Relaxed structures: PbSnCS

In PbSnCS, every S atom was replaced by O or Se. Each began in the structure of PbSnCS, and the atoms and the lattice relaxed within its symmetry.

PbSnCS (R3m), unstable to distortion according to a learned potential, relaxed in rev-vdW-DF2 (VASP):
{"group": "R3m", "cell": {"a": 3.671, "c": 24.982}, "sites": [["C", "3a", 0, 0, 0.3555], ["Pb", "3a", 0, 0, 0.4933], ["S", "3a", 0, 0, 0.8924], ["Sn", "3a", 0, 0, 0.0088]]}

PbSnCSe (R3m), held on the lattice of PbSnCS, relaxed in rev-vdW-DF2 (VASP):
{"group": "R3m", "cell": {"a": 3.671, "c": 24.992}, "sites": [["C", "3a", 0, 0, 0.6409], ["Pb", "3a", 0, 0, 0.5127], ["Se", "3a", 0, 0, 0.1068], ["Sn", "3a", 0, 0, 0.9895]]}
